Orthorhombic V6IrRh3 from first principles

V6IrRh3 was modelled from V3Rh2 (I4/mmm) by replacing 25% of the Rh by Ir in an ordered pattern.

How was it computed?
r2SCAN: meta-GGA DFT (VASP), gave the structure
PBEsol: plane-wave DFT (Quantum ESPRESSO), relaxed for itself
MACE-MPA-0: machine-learned potential, relaxed for itself

Computing times, on virtual CPUs of a shared Intel Xeon server
Method | k-points | One run
r2SCAN (VASP) | 8×7×7 | not given
r2SCAN (GPAW) | 8×7×7 | 17 min on 8 CPUs
PBEsol (Quantum ESPRESSO) | 8×7×7 | not given
MACE-MPA-0 | n/a | under 1 s on 1 CPU
One run is the wall time to compute the 10-atom cell from scratch, at fixed geometry with those k-points, plus any analysis of its bands, orbitals and charges, which differs between methods.

The density of states is a broadened average over interpolated bands, and can be 20% or more from the value at the Fermi level itself.

What does the calculation predict?
Method | Formation energy (eV/atom) | Volume per atom (Å³) | Bulk modulus (GPa) | Density of states within 0.4 eV of E_F (states/eV per atom)
r2SCAN | −0.316 | 13.57 | n/a | 1.01
PBEsol | −0.271 | 13.24 | n/a | 1.02
MACE-MPA-0 | −0.293 | 13.69 | 187 | n/a

It has no band gap in r2SCAN, and the states at the Fermi level are mainly V d and Rh d.

What is known of its stability?
At 0 K, MACE-MPA-0 finds no imaginary vibration in a supercell of 40 atoms. Its r2SCAN energy of mixing from V3Rh2 and V3Ir2 in the I4/mmm structure is −3 meV/atom.

Where are the atoms?
The crystal is orthorhombic (Amm2). Its primitive cell in fractional coordinates:
a, b, c = 4.159, 4.167, 8.104 Å; α, β, γ = 75.1°, 90°, 90°
V 0 0.0005 0.999
V 0.5 0.4999 0.0003
V 0 0.5954 0.8092
V 0.5 0.0959 0.8083
V 0.5 0.9048 0.1904
V 0 0.4048 0.1904
Ir 0 0.8142 0.3716
Rh 0.5 0.3131 0.3738
Rh 0.5 0.6856 0.6288
Rh 0 0.1859 0.6282